Relaxed structures: MnFe2

In MnFe2, every Fe atom was replaced by Co or Ni. Each began in the structure of MnFe2, and the atoms and the lattice relaxed within its symmetry.

MnFe2 (P-3m1), relaxed in PBE (GPAW):
{"group": "P-3m1", "cell": {"a": 2.458, "c": 6.02}, "sites": [["Fe", "2d", "1/3", "2/3", 0.3321], ["Mn", "1a", 0, 0, 0]]}

MnCo2 (P-3m1), relaxed in LDA (VASP):
{"group": "P-3m1", "cell": {"a": 2.393, "c": 5.882}, "sites": [["Co", "2d", "1/3", "2/3", 0.3294], ["Mn", "1a", 0, 0, 0]]}

MnCo2 (P-3m1), relaxed in PBE (GPAW):
{"group": "P-3m1", "cell": {"a": 2.454, "c": 6.03}, "sites": [["Co", "2d", "1/3", "2/3", 0.3288], ["Mn", "1a", 0, 0, 0]]}

MnNi2 (P-3m1), relaxed in PBE (GPAW):
{"group": "P-3m1", "cell": {"a": 2.473, "c": 6.101}, "sites": [["Mn", "1a", 0, 0, 0], ["Ni", "2d", "1/3", "2/3", 0.3289]]}

MnNi2 (P-3m1), relaxed in r2SCAN (VASP):
{"group": "P-3m1", "cell": {"a": 2.442, "c": 6.031}, "sites": [["Mn", "1a", 0, 0, 0], ["Ni", "2d", "1/3", "2/3", 0.3294]]}
